Computed properties of Sr6IrRhC6P4N2 (Pm)

This crystal was modelled from Sr3CoC3N3 (P63/m) by replacing 66.7% of the N by P in an ordered pattern, then replacing Co by Ir, then replacing 50% of the Ir by Rh in an ordered pattern.

How was it computed?
r2SCAN: meta-GGA DFT (our DFT code), gave the structure
HSE06: hybrid DFT (Quantum ESPRESSO), at the r2SCAN geometry

Computing times, on virtual CPUs of a shared AMD EPYC server
Method | k-points | One run
r2SCAN (our DFT code) | 3×3×4 | 2.5 min on 1 CPU
r2SCAN+rVV10 (our DFT code) | 3×3×4 | 83 s on 1 CPU
HSE06 (Quantum ESPRESSO) | 2×2×2 | not given
CAM-B3LYP (our DFT code) | 2×2×3 | 2.4 min on 2 CPUs
PBEsol+DMFT (w2dynamics) | 6×4×4 | not given
One run is the wall time to compute the 20-atom cell from scratch, at fixed geometry with those k-points, plus any analysis of its bands, orbitals and charges, which differs between methods. Semilocal runs correct the energies, forces and stresses of CAM-B3LYP (our DFT code) for a coarse k-mesh, and a single run's time leaves them out. DMFT's k-points and times are for primitive cells, which can have fewer atoms, and one run covers its bands and all the iterations of its loop.

Spin-orbit coupling is left out of the properties listed below, though the crystal holds Ir. The formation energy's elemental references include diamond-cubic C and orthorhombic P.

Where are the atoms?
The crystal is monoclinic (Pm). Its primitive cell in POSCAR format:
Sr6IrRhC6P4N2
1.0
9.3022 -0.2376 0
-4.8569 8.3629 0
0 0 5.6637
C N P Rh Ir Sr
6 2 4 1 1 6
Direct
0.14 0.6772 0.25
0.8434 0.2941 0.75
0.4514 0.1573 0.75
0.5514 0.8918 0.25
0.3193 0.4761 0.25
0.7124 0.5479 0.75
0.9962 0.6489 0.25
0.673 0.0293 0.25
0.978 0.2283 0.75
0.2463 0.0124 0.75
0.2583 0.2789 0.25
0.7738 0.7463 0.75
0.3473 0.6817 0.25
0.6702 0.3367 0.75
0.3889 0.0606 0.25
0.6017 0.9517 0.75
0.357 0.4127 0.75
0.6899 0.5998 0.25
0.9402 0.3202 0.25
0.0614 0.6481 0.75

What does the calculation predict?
Property | r2SCAN | HSE06
Band gap (eV) | 0.26 | 0.46
Formation energy (eV/atom) | −0.500 | n/a
Volume per atom (Å³) | 21.70 | n/a
Bulk modulus (GPa) | 34 | n/a

CAM-B3LYP typically makes a semiconductor's gap 2.5 eV too wide. The hybrid CAM-B3LYP in our DFT code disagrees on the band gap, giving 2.67 eV. N12 in the program VASP disagrees on the formation energy, giving −0.231 eV/atom. Dynamical mean-field theory (PBEsol+DMFT in w2dynamics; U = 4.5 eV and J = 0.67 eV on Rh d; a static U of 6 eV on N p and 2 eV on P p) describes the paramagnet at 600 K. Such results depend on U and J, and a gap is typically 0.6 eV off. The paramagnet is an insulator, whose states are 2% Rh d just below the gap and 1% just above. It has a gap of about 0.3 eV and no large unscreened d moment.

What is known of its stability?
At 0 K, PBEsol in our DFT code finds no imaginary vibration at the zone centre. Its r2SCAN energy of mixing from Sr3IrC3P2N and Sr3RhC3P2N in the Pm structure is −7 meV/atom.